Relaxed structures: Ge2SSe

One point defect at a time was put into Ge2SSe: S-on-Se antisite; Ge-on-Se antisite. The perfect cell has 32 atoms. Its lattice was held, and the atoms relaxed.

A neutral S-on-Se antisite in Ge2SSe (Pmn21), 32-atom cell, relaxed in rev-vdW-DF2 (VASP):
32
Lattice="-7.5741 0 -4.3551 7.5741 0 -4.3551 0 -10.8144 0" pbc="T T T"
Se 0 -6.564 -8.668
Ge 0.069 -4.005 -8.18
Ge 0.001 -9.496 -7.071
S 1.894 -4.313 -6.547
Se -1.892 -4.244 -6.495
S 0 -1.061 -6.491
S 3.787 -1.061 -6.491
S -3.787 -1.049 -6.495
Ge -1.897 -6.797 -6.064
Ge 1.894 -6.736 -6.116
Ge -5.681 -1.334 -4.9
Ge -1.895 -1.33 -4.892
Ge 1.894 -1.338 -4.894
Ge 5.682 -1.33 -4.892
S -5.681 -9.775 -4.315
S -1.895 -9.769 -4.318
S 1.894 -9.779 -4.324
S 5.682 -9.769 -4.318
Se -3.787 -6.564 -4.313
Se 0.01 -6.543 -4.349
Se 3.777 -6.543 -4.349
Ge -0.005 -3.993 -3.886
Ge 3.792 -3.993 -3.886
Ge -3.856 -4.005 -3.825
Ge -3.788 -9.496 -2.715
Ge 0.003 -9.489 -2.724
Ge 3.784 -9.489 -2.724
Se 1.894 -4.258 -2.146
Se -1.895 -4.244 -2.139
S 0 -1.049 -2.14
Ge -1.89 -6.797 -1.709
Ge 1.894 -6.818 -1.695

A neutral Ge-on-Se antisite in Ge2SSe (Pmn21), 32-atom cell, relaxed in rev-vdW-DF2 (VASP):
32
Lattice="-7.5741 0 -4.3551 7.5741 0 -4.3551 0 -10.8144 0" pbc="T T T"
Se 0.032 -6.393 -8.637
Ge -0.014 -3.764 -8.103
Ge 0.022 -9.482 -7.095
Se -1.985 -4.197 -6.551
Ge 1.894 -4.466 -6.53
S -3.772 -1.075 -6.521
S 0.027 -1.051 -6.496
S 3.76 -1.051 -6.496
Ge -1.965 -6.762 -6.06
Ge 1.894 -6.985 -5.958
Ge -1.913 -1.354 -4.893
Ge 5.7 -1.354 -4.893
Ge -5.681 -1.331 -4.925
Ge 1.894 -1.32 -4.889
S -5.681 -9.748 -4.353
S -1.91 -9.765 -4.329
S 1.894 -9.792 -4.284
S 5.697 -9.765 -4.329
Se -0.044 -6.665 -4.306
Se 3.831 -6.665 -4.306
Se -3.819 -6.393 -4.282
Ge 0.092 -4.151 -4.014
Ge 3.695 -4.151 -4.014
Ge -3.773 -3.764 -3.747
Ge -3.809 -9.482 -2.74
Ge -0.025 -9.516 -2.697
Ge 3.812 -9.516 -2.697
Se 1.894 -4.255 -2.217
Se -1.802 -4.197 -2.196
S -0.015 -1.075 -2.166
Ge -1.822 -6.762 -1.705
Ge 1.894 -6.784 -1.64
